Relaxed structures: Mg5ZnO6

One point defect at a time was put into Mg5ZnO6: O vacancy (next to 6 Mg); O vacancy (next to 5 Mg and 1 Zn); Zn-on-Mg antisite (site 1 of 3). The perfect cell has 24 atoms. Its lattice was held, and the atoms relaxed.

A neutral O vacancy (next to 6 Mg) in Mg5ZnO6 (C2/m), 24-atom cell, relaxed in PBE (VASP):
23
Lattice="1.7401 3.0159 -4.9206 -1.7401 3.0159 4.9206 6.089 -1.5079 4.9201" pbc="T T T"
Zn 0.871 3.019 -2.465
O 4.342 3.016 -1.23
Mg 2.882 1.516 -0.822
O 1.453 3.016 -0.381
Mg -0.001 1.507 0.001
O 6.373 1.51 0.384
Mg 4.931 3.016 0.82
O 3.488 1.506 1.226
Mg 2.05 0 1.645
Mg 2.041 3.016 1.637
O 0.623 1.504 2.039
O 0.616 4.528 2.038
Zn -0.861 3.013 2.463
O 5.468 0.001 2.883
O 5.473 3.015 2.878
Mg 4.053 1.501 3.274
Mg 4.054 4.53 3.273
Mg 1.142 1.499 4.098
O -0.292 3.016 4.539
Mg 6.081 3.016 4.918
O 4.637 1.505 5.308
Mg 3.204 3.016 5.757
O 1.748 1.509 6.147

A neutral O vacancy (next to 5 Mg and 1 Zn) in Mg5ZnO6 (C2/m), 24-atom cell, relaxed in PBE (VASP):
23
Lattice="1.7401 3.0159 -4.9206 -1.7401 3.0159 4.9206 6.089 -1.5079 4.9201" pbc="T T T"
Mg 2.945 1.548 -0.865
O 1.452 3.016 -0.409
O 6.367 1.508 0.366
Mg 4.957 3.038 0.825
O 3.473 1.497 1.182
Mg 2.022 3.016 1.615
Mg 2.074 -0.002 1.654
O 0.655 1.465 1.974
O 0.653 4.565 1.974
Zn 6.955 1.505 2.444
O 5.448 0.011 2.86
O 5.444 3.005 2.859
Zn -0.777 3.02 2.97
Mg 4.043 1.512 3.249
Mg 4.066 4.52 3.256
O 2.614 -0.004 3.668
O 2.59 3.02 3.655
Mg 1.197 1.466 4.051
Mg 6.001 0.076 4.96
Mg 6.001 2.941 4.961
O 4.585 1.509 5.253
Mg 3.208 2.996 5.735
O 1.727 1.517 6.105

A neutral Zn-on-Mg antisite (site 1 of 3) in Mg5ZnO6 (C2/m), 24-atom cell, relaxed in PBE (VASP):
24
Lattice="1.7401 3.0159 -4.9206 -1.7401 3.0159 4.9206 6.089 -1.5079 4.9201" pbc="T T T"
Zn 0.87 3.016 -2.459
O 4.346 3.015 -1.229
Mg 2.898 1.508 -0.822
O 1.457 3.017 -0.384
Mg 0.019 1.507 0.006
O 6.394 1.528 0.378
Mg 4.937 3.016 0.823
O 3.465 1.529 1.233
O 3.464 4.503 1.234
Mg 2.049 -0.001 1.646
Mg 2.026 3.017 1.639
O 0.622 1.506 2.043
O 0.616 4.526 2.04
Zn -0.872 3.015 2.462
O 5.479 -0.001 2.904
O 5.463 3.016 2.88
Mg 4.045 1.508 3.274
Mg 4.045 4.524 3.274
O 2.592 3.016 3.662
Mg 1.155 1.508 4.099
O -0.277 3.014 4.54
Mg 6.083 3.017 4.922
O 4.654 1.488 5.299
Zn 3.189 3.016 5.736
